Relaxed structures: C5H10N2S2

In C5H10N2S2, every S atom was replaced by O, Se or Te. Each began in the structure of C5H10N2S2, and the atoms and the lattice relaxed within its symmetry.

C5H10N2S2 (C2/c), relaxed in HSE06+D3 (VASP):
{"group": "C2/c", "cell": {"a": 10.442, "b": 8.804, "c": 7.549, "beta": 93.85}, "sites": [["C", "4e", 0, 0.4089, 0.25], ["C", "8f", 0.0315, 0.2369, 0.4936], ["C", "8f", 0.1697, 0.2349, 0.197], ["H", "8f", 0.0158, 0.1663, 0.9117], ["H", "8f", 0.0722, 0.4808, 0.32], ["H", "8f", 0.0927, 0.3207, 0.5642], ["H", "8f", 0.2108, 0.1631, 0.0979], ["H", "8f", 0.2415, 0.3177, 0.2463], ["N", "8f", 0.0612, 0.3176, 0.1197], ["S", "8f", 0.1378, 0.1075, 0.3812]]}

C5H10N2S2 (C2/c), relaxed in rVV10 (our DFT code):
{"group": "C2/c", "cell": {"a": 10.405, "b": 8.727, "c": 7.482, "beta": 94.17}, "sites": [["C", "4e", 0, 0.4135, 0.25], ["C", "8f", 0.031, 0.238, 0.4995], ["C", "8f", 0.1726, 0.236, 0.1963], ["H", "8f", 0.0171, 0.166, 0.9055], ["H", "8f", 0.0732, 0.4859, 0.3221], ["H", "8f", 0.0942, 0.3227, 0.5697], ["H", "8f", 0.2139, 0.163, 0.0958], ["H", "8f", 0.2444, 0.32, 0.2493], ["N", "8f", 0.0622, 0.3198, 0.1176], ["S", "8f", 0.1405, 0.1026, 0.3854]]}

C5H10N2S2 (C2/c), relaxed in r2SCAN+D3(BJ) (our DFT code):
{"group": "C2/c", "cell": {"a": 10.279, "b": 8.774, "c": 7.46, "beta": 93.72}, "sites": [["C", "4e", 0, 0.4115, 0.25], ["C", "8f", 0.0294, 0.2387, 0.4979], ["C", "8f", 0.1733, 0.2357, 0.1982], ["H", "8f", 0.0195, 0.1684, 0.9069], ["H", "8f", 0.073, 0.483, 0.3221], ["H", "8f", 0.0923, 0.3229, 0.5677], ["H", "8f", 0.2154, 0.1636, 0.0982], ["H", "8f", 0.2454, 0.3185, 0.2509], ["N", "8f", 0.0636, 0.3193, 0.1188], ["S", "8f", 0.1387, 0.1054, 0.3852]]}

C5H10N2O2 (C2/c), relaxed in HSE06+D3 (VASP):
{"group": "C2/c", "cell": {"a": 9.741, "b": 7.686, "c": 7.601, "beta": 90.25}, "sites": [["C", "4e", 0, 0.4279, 0.25], ["C", "8f", 0.0538, 0.2205, 0.4645], ["C", "8f", 0.1663, 0.214, 0.1891], ["H", "8f", 0.0152, 0.1319, 0.5645], ["H", "8f", 0.0796, 0.49, 0.8077], ["H", "8f", 0.1241, 0.3151, 0.5245], ["H", "8f", 0.2028, 0.1193, 0.0935], ["H", "8f", 0.2499, 0.1968, 0.776], ["N", "8f", 0.0576, 0.3175, 0.1133], ["O", "8f", 0.1275, 0.1164, 0.341]]}

C5H10N2O2 (C2/c), relaxed in rVV10 (our DFT code):
{"group": "C2/c", "cell": {"a": 9.746, "b": 7.638, "c": 7.48, "beta": 90.96}, "sites": [["C", "4e", 0, 0.4291, 0.25], ["C", "8f", 0.0576, 0.2178, 0.4706], ["C", "8f", 0.1671, 0.2112, 0.1845], ["H", "8f", 0.0204, 0.1278, 0.5733], ["H", "8f", 0.0812, 0.4882, 0.8083], ["H", "8f", 0.1302, 0.3135, 0.5295], ["H", "8f", 0.2022, 0.1153, 0.0863], ["H", "8f", 0.2486, 0.1981, 0.7792], ["N", "8f", 0.0559, 0.3165, 0.1084], ["O", "8f", 0.1304, 0.1096, 0.342]]}

C5H10N2O2 (C2/c), relaxed in r2SCAN+D3(BJ) (our DFT code):
{"group": "C2/c", "cell": {"a": 9.682, "b": 7.566, "c": 7.557, "beta": 90.44}, "sites": [["C", "4e", 0, 0.4321, 0.25], ["C", "8f", 0.0579, 0.2203, 0.4647], ["C", "8f", 0.1661, 0.2133, 0.1845], ["H", "8f", 0.0209, 0.1308, 0.567], ["H", "8f", 0.0813, 0.485, 0.8062], ["H", "8f", 0.1307, 0.3164, 0.5213], ["H", "8f", 0.2012, 0.1175, 0.087], ["H", "8f", 0.2494, 0.1962, 0.7804], ["N", "8f", 0.0557, 0.3196, 0.1104], ["O", "8f", 0.1286, 0.1125, 0.3379]]}

C5H10N2Se2 (C2/c), relaxed in rVV10 (our DFT code):
{"group": "C2/c", "cell": {"a": 11.588, "b": 8.766, "c": 7.41, "beta": 99.21}, "sites": [["C", "4e", 0, 0.4162, 0.25], ["C", "8f", 0.0441, 0.243, 0.5087], ["C", "8f", 0.1528, 0.2474, 0.1775], ["H", "8f", 0.0068, 0.1715, 0.6058], ["H", "8f", 0.0712, 0.4883, 0.3194], ["H", "8f", 0.1088, 0.3244, 0.5766], ["H", "8f", 0.1835, 0.1818, 0.0689], ["H", "8f", 0.2179, 0.3317, 0.2371], ["N", "8f", 0.0446, 0.3232, 0.1113], ["Se", "8f", 0.1448, 0.0914, 0.3837]]}

C5H10N2Se2 (C2/c), relaxed in r2SCAN+D3(BJ) (our DFT code):
{"group": "C2/c", "cell": {"a": 11.419, "b": 8.765, "c": 7.441, "beta": 98.69}, "sites": [["C", "4e", 0, 0.4143, 0.25], ["C", "8f", 0.0419, 0.2428, 0.5051], ["C", "8f", 0.1543, 0.2456, 0.1826], ["H", "8f", 0.0031, 0.1726, 0.6011], ["H", "8f", 0.071, 0.4858, 0.3198], ["H", "8f", 0.1056, 0.3246, 0.573], ["H", "8f", 0.1862, 0.1795, 0.0763], ["H", "8f", 0.22, 0.3292, 0.2406], ["N", "8f", 0.0467, 0.3224, 0.1143], ["Se", "8f", 0.1429, 0.0945, 0.3845]]}

C5H10N2Te2 (C2/c), relaxed in rVV10 (our DFT code):
{"group": "C2/c", "cell": {"a": 10.793, "b": 9.762, "c": 7.835, "beta": 91.61}, "sites": [["C", "4e", 0, 0.3984, 0.25], ["C", "8f", 0.0093, 0.2541, 0.5042], ["C", "8f", 0.1735, 0.2441, 0.1925], ["H", "8f", 0.0453, 0.2005, 0.9011], ["H", "8f", 0.0674, 0.4629, 0.3207], ["H", "8f", 0.0723, 0.3304, 0.5616], ["H", "8f", 0.2169, 0.1836, 0.0933], ["H", "8f", 0.2384, 0.3167, 0.2535], ["N", "8f", 0.0668, 0.3157, 0.1259], ["Te", "8f", 0.141, 0.0892, 0.4071]]}

C5H10N2Te2 (C2/c), relaxed in r2SCAN+D3(BJ) (our DFT code):
{"group": "C2/c", "cell": {"a": 10.487, "b": 10.009, "c": 7.83, "beta": 90.76}, "sites": [["C", "4e", 0, 0.3866, 0.25], ["C", "8f", 0.0061, 0.2464, 0.5016], ["C", "8f", 0.1778, 0.237, 0.1951], ["H", "8f", 0.0513, 0.1943, 0.905], ["H", "8f", 0.0679, 0.449, 0.3208], ["H", "8f", 0.0683, 0.321, 0.5605], ["H", "8f", 0.224, 0.1786, 0.0967], ["H", "8f", 0.2434, 0.308, 0.2547], ["N", "8f", 0.0702, 0.3068, 0.1275], ["Te", "8f", 0.141, 0.0902, 0.4063]]}

C5H10N2Se2 (C2/c), held on the lattice of C5H10N2S2, relaxed in HSE06+D3 (VASP):
{"group": "C2/c", "cell": {"a": 10.335, "b": 8.845, "c": 7.565, "beta": 93.23}, "sites": [["C", "4e", 0, 0.4125, 0.25], ["C", "8f", 0.0217, 0.2475, 0.5004], ["C", "8f", 0.1749, 0.2413, 0.1969], ["H", "8f", 0.0293, 0.1824, 0.9035], ["H", "8f", 0.0711, 0.484, 0.3223], ["H", "8f", 0.0855, 0.3312, 0.5652], ["H", "8f", 0.218, 0.1714, 0.0977], ["H", "8f", 0.2456, 0.3218, 0.2531], ["N", "8f", 0.0656, 0.3223, 0.1224], ["Se", "8f", 0.1402, 0.0992, 0.3935]]}

C5H10N2Se2 (C2/c), held on the lattice of C5H10N2S2, relaxed in rVV10 (our DFT code):
{"group": "C2/c", "cell": {"a": 10.404, "b": 8.727, "c": 7.482, "beta": 94.16}, "sites": [["C", "4e", 0, 0.4183, 0.25], ["C", "8f", 0.0243, 0.2493, 0.5068], ["C", "8f", 0.1751, 0.2432, 0.1937], ["H", "8f", 0.026, 0.1823, 0.8964], ["H", "8f", 0.0725, 0.4902, 0.324], ["H", "8f", 0.0906, 0.3336, 0.5709], ["H", "8f", 0.2167, 0.1719, 0.0925], ["H", "8f", 0.2457, 0.3251, 0.2537], ["N", "8f", 0.064, 0.3253, 0.1192], ["Se", "8f", 0.1432, 0.0924, 0.3963]]}

C5H10N2Se2 (C2/c), held on the lattice of C5H10N2S2, relaxed in r2SCAN+D3(BJ) (our DFT code):
{"group": "C2/c", "cell": {"a": 10.259, "b": 8.778, "c": 7.469, "beta": 93.58}, "sites": [["C", "4e", 0, 0.415, 0.25], ["C", "8f", 0.0223, 0.2485, 0.5047], ["C", "8f", 0.1762, 0.2413, 0.1962], ["H", "8f", 0.0293, 0.1832, 0.8985], ["H", "8f", 0.0722, 0.4862, 0.3239], ["H", "8f", 0.0879, 0.3325, 0.5689], ["H", "8f", 0.2188, 0.1707, 0.0957], ["H", "8f", 0.2473, 0.3222, 0.2549], ["N", "8f", 0.0659, 0.3236, 0.1206], ["Se", "8f", 0.1413, 0.0958, 0.3961]]}
